Computed properties of Nb3MoS8 (Pmm2)

This crystal was built from W3MoS8 (Pmm2; itself made from WS2 by substitution) by replacing W by Nb.

How was it computed?
VASP relaxed the cell in rev-vdW-DF2, with PBE PAW potentials (S, Nb_sv, Mo_sv), a 450 eV cutoff, Gaussian smearing of 0.1 eV.

Computing times, on virtual CPUs of a shared server
Method | k-points | One run
rev-vdW-DF2 (VASP) | 9×3×5 | not given
r2SCAN (Quantum ESPRESSO) | 9×3×5 | 5.6 min on 8 CPUs
One run is the wall time to compute the 12-atom cell from scratch, at fixed geometry with those k-points, plus any analysis of its bands, orbitals and charges, which differs between methods.

The density of states is a broadened average over interpolated bands, and can be 20% or more from the value at the Fermi level itself. The orbitals' densities at the program's own Fermi level add up to more than the rev-vdW-DF2 density of states. Two such values in three are over 10% too low, and some by half. The formation energy's elemental references include the S8 molecule.

What does the calculation predict?
Formation energy (eV/atom): rev-vdW-DF2 gives −1.160
Volume per atom (Å³): rev-vdW-DF2 gives 18.98
Density of states within 0.4 eV of E_F (states/eV per atom): rev-vdW-DF2 gives 0.58

It has no band gap in rev-vdW-DF2, and the states at the Fermi level are mainly Nb d and S p. The tight-binding model GFN1-xTB disagrees on the volume per atom, giving 17.03 Å³.

Where are the atoms?
The crystal is orthorhombic, Pmm2 (No. 25), with a = 3.288 Å, b = 12.148 Å, c = 5.703 Å. Its sites are S 2g (0, 0.3717, 0.340), 2h (1/2, 0.1297, 0.165), 2h (1/2, 0.3741, 0.829), 2g (0, 0.1299, 0.665); Mo 1b (0, 1/2, 0.665); Nb 1a (0, 0, 0.332), 1d (1/2, 1/2, 0.172), 1c (1/2, 0, 0.832).